Relaxed structures: Mg2Y3Sc

The outermost plane of Mg on both faces of a (101) film of Mg2Y3Sc was replaced by Li, Ca or In. The film has 24 atoms in its cell. They relaxed, at the in-plane lattice that an earlier step gave it.

A (101) film of Mg2Y3Sc, about 14 Å thick ({301} on the underlying tetragonal axes), relaxed in PBEsol:
24
Lattice="12.8034 0 0 0 3.627 0 0 0 25.7766" pbc="T T F"
Y 8.051 0 6.711
Mg 1.715 1.814 6.746
Sc 5.301 1.814 7.229
Y 11.639 0 7.623
Y 3.189 0 8.97
Mg 9.304 1.814 9.026
Y 6.581 0 9.784
Mg 0.48 1.814 9.768
Y 10.939 0 11.213
Sc 4.29 1.814 11.422
Mg 8.313 1.814 12.069
Y 1.622 0 12.239
Y 6.045 0 13.538
Mg 12.157 1.814 13.707
Sc 3.376 1.814 14.355
Y 9.531 0 14.564
Y 1.086 0 15.992
Mg 7.187 1.814 16.009
Y 4.478 0 16.807
Mg 11.166 1.814 16.751
Y 8.831 0 18.153
Sc 2.365 1.814 18.548
Mg 5.951 1.814 19.03
Y 12.419 0 19.065

A (101) film of Mg2Y3Sc, about 14 Å thick ({301} on the underlying tetragonal axes), relaxed in r2SCAN:
24
Lattice="12.8034 0 0 0 3.627 0 0 0 25.7766" pbc="T T F"
Y 8.081 0 6.496
Mg 1.763 1.814 6.593
Sc 5.296 1.814 7.03
Y 11.686 0 7.444
Y 3.211 0 8.861
Mg 9.339 1.814 8.884
Y 6.637 0 9.658
Mg 0.485 1.814 9.658
Y 10.92 0 11.151
Sc 4.336 1.814 11.386
Mg 8.291 1.814 12.027
Y 1.616 0 12.183
Y 6.05 0 13.594
Mg 12.179 1.814 13.75
Sc 3.33 1.814 14.39
Y 9.55 0 14.626
Y 1.03 0 16.119
Mg 7.182 1.814 16.118
Y 4.456 0 16.915
Mg 11.131 1.814 16.893
Y 8.784 0 18.332
Sc 2.371 1.814 18.746
Mg 5.904 1.814 19.184
Y 12.389 0 19.28

A (101) film of Mg2Y3Sc, about 14 Å thick ({301} on the underlying tetragonal axes), with Li for the outermost Mg, relaxed in PBEsol:
24
Lattice="12.8034 0 0 0 3.627 0 0 0 25.3571" pbc="T T F"
Li 1.788 1.814 6.359
Y 8.096 0 6.527
Sc 5.371 1.814 7.013
Y 11.587 0 7.497
Y 3.165 0 8.733
Mg 9.275 1.814 8.866
Mg 0.502 1.814 9.535
Y 6.56 0 9.584
Y 10.96 0 11.009
Sc 4.281 1.814 11.203
Mg 8.293 1.814 11.867
Y 1.638 0 12.01
Y 6.028 0 13.347
Mg 12.177 1.814 13.49
Sc 3.386 1.814 14.154
Y 9.51 0 14.348
Y 1.106 0 15.774
Mg 7.165 1.814 15.822
Mg 11.195 1.814 16.491
Y 4.501 0 16.624
Y 8.883 0 17.86
Sc 2.295 1.814 18.344
Y 12.374 0 18.83
Li 5.879 1.814 18.998

A (101) film of Mg2Y3Sc, about 14 Å thick ({301} on the underlying tetragonal axes), with Li for the outermost Mg, relaxed in r2SCAN:
24
Lattice="12.8034 0 0 0 3.627 0 0 0 25.3571" pbc="T T F"
Li 1.894 1.814 6.137
Y 8.173 0 6.32
Sc 5.409 1.814 6.814
Y 11.696 0 7.364
Y 3.167 0 8.594
Mg 9.335 1.814 8.737
Y 6.621 0 9.454
Mg 0.521 1.814 9.501
Y 10.946 0 10.964
Sc 4.31 1.814 11.138
Mg 8.275 1.814 11.818
Y 1.652 0 11.993
Y 6.015 0 13.364
Mg 12.195 1.814 13.539
Sc 3.357 1.814 14.219
Y 9.524 0 14.393
Y 1.045 0 15.903
Mg 7.145 1.814 15.856
Mg 11.135 1.814 16.62
Y 4.5 0 16.763
Y 8.774 0 17.993
Sc 2.258 1.814 18.543
Y 12.297 0 19.037
Li 5.773 1.814 19.22

A (101) film of Mg2Y3Sc, about 14 Å thick ({301} on the underlying tetragonal axes), with Ca for the outermost Mg, relaxed in PBEsol:
24
Lattice="12.8034 0 0 0 3.627 0 0 0 25.3571" pbc="T T F"
Ca 1.781 1.814 6.011
Y 8.118 0 6.503
Sc 5.407 1.814 7.048
Y 11.579 0 7.452
Y 3.189 0 8.732
Mg 9.271 1.814 8.856
Mg 0.508 1.814 9.497
Y 6.589 0 9.606
Y 10.952 0 10.997
Sc 4.287 1.814 11.207
Mg 8.32 1.814 11.871
Y 1.626 0 12.013
Y 6.041 0 13.344
Mg 12.15 1.814 13.486
Sc 3.38 1.814 14.15
Y 9.518 0 14.36
Y 1.078 0 15.751
Mg 7.159 1.814 15.86
Mg 11.199 1.814 16.501
Y 4.477 0 16.625
Y 8.891 0 17.905
Sc 2.259 1.814 18.309
Y 12.352 0 18.854
Ca 5.886 1.814 19.346

A (101) film of Mg2Y3Sc, about 14 Å thick ({301} on the underlying tetragonal axes), with Ca for the outermost Mg, relaxed in r2SCAN:
24
Lattice="12.8034 0 0 0 3.627 0 0 0 25.3571" pbc="T T F"
Ca 1.82 1.814 5.706
Y 8.205 0 6.291
Sc 5.445 1.814 6.835
Y 11.678 0 7.323
Y 3.179 0 8.566
Mg 9.322 1.814 8.731
Mg 0.545 1.814 9.446
Y 6.634 0 9.466
Y 10.952 0 10.949
Sc 4.304 1.814 11.14
Mg 8.302 1.814 11.809
Y 1.633 0 12.002
Y 6.033 0 13.355
Mg 12.168 1.814 13.548
Sc 3.362 1.814 14.217
Y 9.518 0 14.409
Y 1.033 0 15.891
Mg 7.122 1.814 15.912
Mg 11.148 1.814 16.626
Y 4.487 0 16.791
Y 8.792 0 18.034
Sc 2.222 1.814 18.522
Y 12.265 0 19.066
Ca 5.847 1.814 19.651

A (101) film of Mg2Y3Sc, about 14 Å thick ({301} on the underlying tetragonal axes), with In for the outermost Mg, relaxed in PBEsol:
24
Lattice="12.8034 0 0 0 3.627 0 0 0 25.3571" pbc="T T F"
Y 7.991 0 6.464
In 1.624 1.814 6.67
Sc 5.149 1.814 6.979
Y 11.785 0 7.324
Mg 9.369 1.814 8.744
Y 3.12 0 8.771
Y 6.533 0 9.491
Mg 0.479 1.814 9.612
Y 10.956 0 11.031
Sc 4.277 1.814 11.198
Mg 8.305 1.814 11.786
Y 1.62 0 12.096
Y 6.046 0 13.261
Mg 12.165 1.814 13.571
Sc 3.39 1.814 14.159
Y 9.514 0 14.326
Mg 7.188 1.814 15.745
Y 1.134 0 15.866
Y 4.547 0 16.586
Mg 11.101 1.814 16.613
Y 8.685 0 18.033
Sc 2.517 1.814 18.378
In 6.042 1.814 18.687
Y 12.479 0 18.893

A (101) film of Mg2Y3Sc, about 14 Å thick ({301} on the underlying tetragonal axes), with In for the outermost Mg, relaxed in r2SCAN:
24
Lattice="12.8034 0 0 0 3.627 0 0 0 25.3571" pbc="T T F"
Y 8.014 0 6.243
In 1.65 1.814 6.498
Sc 5.137 1.814 6.771
Y 11.809 0 7.133
Mg 9.394 1.814 8.609
Y 3.132 0 8.66
Y 6.572 0 9.35
Mg 0.473 1.814 9.497
Y 10.933 0 10.981
Sc 4.33 1.814 11.159
Mg 8.262 1.814 11.737
Y 1.628 0 12.042
Y 6.039 0 13.315
Mg 12.208 1.814 13.621
Sc 3.337 1.814 14.198
Y 9.537 0 14.376
Mg 7.193 1.814 15.861
Y 1.095 0 16.007
Y 4.535 0 16.697
Mg 11.076 1.814 16.748
Y 8.661 0 18.224
Sc 2.529 1.814 18.586
In 6.017 1.814 18.859
Y 12.456 0 19.114
